Monoclinic BClBrI from first principles

The starting structure is a calculated one from the Open Quantum Materials Database.

We optimised the atoms and lattice with plane-wave HSE06+D3 in VASP, keeping the symmetry. For comparison we relaxed it with r2SCAN+D3(BJ) (our DFT code) and the machine-learned potential PET-OMat-S+D3(BJ).

Computing times, on virtual CPUs of a shared AMD EPYC server
Method | k-points | One run
HSE06+D3 (VASP) | 2×2×2 | not given
r2SCAN+D3(BJ) (our DFT code) | 5×4×5 | 73 s on 1 CPU
r2SCAN+D3(BJ) (VASP) | 5×4×5 | not given
SCAN+rVV10 (VASP) | 5×4×5 | not given
RS-DDH (our DFT code) | 3×2×3 | 49 s on 1 CPU
HSE06+BSE (VASP) | 5×4×5 | not given
PET-OMat-S+D3(BJ) | n/a | under 1 s on 1 CPU
One run is the wall time to compute the 8-atom cell from scratch, at fixed geometry with those k-points, plus any analysis of its bands, orbitals and charges, which differs between methods. One run of RS-DDH (our DFT code) leaves out the run for its permittivity. Semilocal runs correct the energies, forces and stresses of HSE06+D3 (VASP) for a coarse k-mesh, and a single run's time leaves them out. The time of a method with +BSE in its name includes its semilocal bands and screening, but not the run whose gap it borrows.

Spin-orbit coupling is left out of the properties listed below, though the crystal holds I. The formation energy's elemental references include the Br2 molecule and the I2 molecule. HSE06+D3 (VASP): In tests on layered crystals, this functional mostly had a layer's own lattice within 1%, but put the layers 2 to 3% too far apart. The HSE06+D3 k-mesh is coarse, which can put its gap about 0.1 eV off.

The crystal is monoclinic (P21/m). Its primitive cell in POSCAR format:
BClBrI
1.0
6.7184 0 0.0587
0 7.3487 0
-3.2818 0 5.9049
B Cl Br I
2 2 2 2
Direct
0.1499 0.75 0.3442
0.8501 0.25 0.6558
0.8868 0.75 0.3313
0.1132 0.25 0.6687
0.1725 0.75 0.0748
0.8275 0.25 0.9252
0.4475 0.75 0.6596
0.5525 0.25 0.3404

B has 1 Br at 1.90, 1 Cl at 1.73 and 1 I at 2.11 Å.

Property | HSE06+D3 | r2SCAN+D3(BJ) | PET-OMat-S+D3(BJ)
Band gap (eV) | 4.54 | 3.63 | n/a
Formation energy (eV/atom) | n/a | −0.752 | −0.772
Volume per atom (Å³) | 36.62 | 32.79 | 32.75
Bulk modulus (GPa) | n/a | n/a | 6
Harmonic-mean electron mass (m_e) | n/a | 2.110 | n/a

In HSE06+D3 the gap is indirect. Local-orbital LDA in the program SIESTA disagrees on the volume per atom, giving 28.71 Å³. The hybrid RS-DDH in our DFT code disagrees on the band gap, giving 6.20 eV. Excitons were added by the Bethe-Salpeter equation (HSE06+BSE, in VASP), on PBEsol bands moved rigidly to the gap of HSE06+D3. In tests, such excitons' binding energies lay up to 35% above those of published calculations. The ions are held still. In a polar crystal their screening weakens the real binding, at times severalfold if it is well under 1 eV. HSE06's gap is often 1 to 3 eV too narrow in a wide-gap crystal, and about 1 eV in a thin film, which puts the excitons too low by as much, and an index up to 15% too high. In HSE06+BSE, the lowest direct exciton's binding energy is 2.57 eV and the lowest bright exciton's energy is 3.16 eV. The binding energy counts from the smallest direct gap, and that exciton is dark or weak.

At 0 K, HSE06+D3 finds no imaginary vibration at the zone centre.